Relaxed structures: NiPtF6

One point defect at a time was put into NiPtF6: Pt-on-Ni antisite; Pt vacancy; H interstitial. The perfect cell has 32 atoms. Its lattice was held, and the atoms relaxed.

A neutral Pt-on-Ni antisite in NiPtF6 (R-3), 32-atom cell, spin-polarized, relaxed in PBEsol (GPAW):
{"group": "R-3", "cell": {"a": 9.818, "c": 13.572}, "sites": [["F", "18f", 0.0005, 0.1732, 0.7501], ["F", "18f", 0.0032, 0.6613, 0.4133], ["F", "18f", 0.0058, 0.1716, 0.0861], ["F", "18f", 0.0077, 0.1667, 0.4176], ["Ni", "9e", 0, 0.5, 0], ["Pt", "3a", 0, 0, 0], ["Pt", "3b", 0, 0, 0.5], ["Pt", "9d", 0, 0.5, 0.5]]}

A neutral Pt vacancy in NiPtF6 (R-3), 32-atom cell, spin-polarized, relaxed in PBEsol (GPAW):
{"group": "R-3", "cell": {"a": 9.818, "c": 13.572}, "sites": [["F", "18f", 0.001, 0.3258, 0.2484], ["F", "18f", 0.0018, 0.1746, 0.75], ["F", "18f", 0.0095, 0.8418, 0.9167], ["F", "18f", 0.0263, 0.1851, 0.4065], ["Ni", "3a", 0, 0, 0], ["Ni", "9e", 0, 0.5, 0], ["Pt", "9d", 0, 0.5, 0.5]]}

A neutral H interstitial in NiPtF6 (R-3), 32-atom cell, spin-polarized, relaxed in PBEsol (GPAW):
{"group": "P-1", "cell": {"a": 7.253, "b": 7.253, "c": 7.253, "alpha": 85.2, "beta": 85.2, "gamma": 85.2}, "sites": [["F", "2i", 0.0012, 0.5811, 0.1766], ["F", "2i", 0.0067, 0.9357, 0.3591], ["F", "2i", 0.1685, 0.0704, 0.0007], ["F", "2i", 0.1716, 0.7477, 0.8228], ["F", "2i", 0.1759, 0.5768, 0.4988], ["F", "2i", 0.1773, 0.25, 0.3243], ["F", "2i", 0.3247, 0.4219, 0.0015], ["F", "2i", 0.327, 0.7487, 0.1714], ["F", "2i", 0.3292, 0.2468, 0.6765], ["F", "2i", 0.3319, 0.9233, 0.4976], ["F", "2i", 0.4989, 0.9195, 0.842], ["F", "2i", 0.4995, 0.4233, 0.3249], ["H", "1b", 0, 0, 0.5], ["Ni", "2i", 0.2505, 0.4974, 0.7503], ["Ni", "2i", 0.2633, 0.0021, 0.243], ["Pt", "2i", 0.2508, 0.5005, 0.2497], ["Pt", "2i", 0.2531, 0.9962, 0.7501]]}
